Relaxed structures: Zr2InC

In Zr2InC, every In atom was replaced by Zn, Cd or Sn. Each began in the structure of Zr2InC, and the atoms and the lattice relaxed within its symmetry.

Zr2InC (P63/mmc), relaxed in optB86b-vdW (VASP):
{"group": "P6_3/mmc", "cell": {"a": 3.35, "c": 14.976}, "sites": [["C", "2a", 0, 0, 0], ["In", "2c", "1/3", "2/3", 0.25], ["Zr", "4f", "1/3", "2/3", 0.5827]]}

Zr2ZnC (P63/mmc), relaxed in optB86b-vdW (VASP):
{"group": "P6_3/mmc", "cell": {"a": 3.299, "c": 14.332}, "sites": [["C", "2a", 0, 0, 0], ["Zn", "2c", "1/3", "2/3", 0.25], ["Zr", "4f", "1/3", "2/3", 0.589]]}

Zr2CdC (P63/mmc), relaxed in optB86b-vdW (VASP):
{"group": "P6_3/mmc", "cell": {"a": 3.318, "c": 15.207}, "sites": [["C", "2a", 0, 0, 0], ["Cd", "2c", "1/3", "2/3", 0.25], ["Zr", "4f", "1/3", "2/3", 0.5824]]}

Zr2SnC (P63/mmc), relaxed in optB86b-vdW (VASP):
{"group": "P6_3/mmc", "cell": {"a": 3.361, "c": 14.64}, "sites": [["C", "2a", 0, 0, 0], ["Sn", "2c", "1/3", "2/3", 0.25], ["Zr", "4f", "1/3", "2/3", 0.5854]]}

Zr2CdC (P63/mmc), held on the lattice of Zr2InC, relaxed in r2SCAN (our DFT code):
{"group": "P6_3/mmc", "cell": {"a": 3.363, "c": 15.037}, "sites": [["C", "2a", 0, 0, 0], ["Cd", "2c", "1/3", "2/3", 0.25], ["Zr", "4f", "1/3", "2/3", 0.5826]]}

Zr2CdC (P63/mmc), held on the lattice of Zr2InC, relaxed in PBEsol (our DFT code):
{"group": "P6_3/mmc", "cell": {"a": 3.33, "c": 14.927}, "sites": [["C", "2a", 0, 0, 0], ["Cd", "2c", "1/3", "2/3", 0.25], ["Zr", "4f", "1/3", "2/3", 0.5826]]}

Zr2CdC (P63/mmc), held on the lattice of Zr2InC, relaxed in optB86b-vdW (VASP):
{"group": "P6_3/mmc", "cell": {"a": 3.35, "c": 14.976}, "sites": [["C", "2a", 0, 0, 0], ["Cd", "2c", "1/3", "2/3", 0.25], ["Zr", "4f", "1/3", "2/3", 0.5829]]}
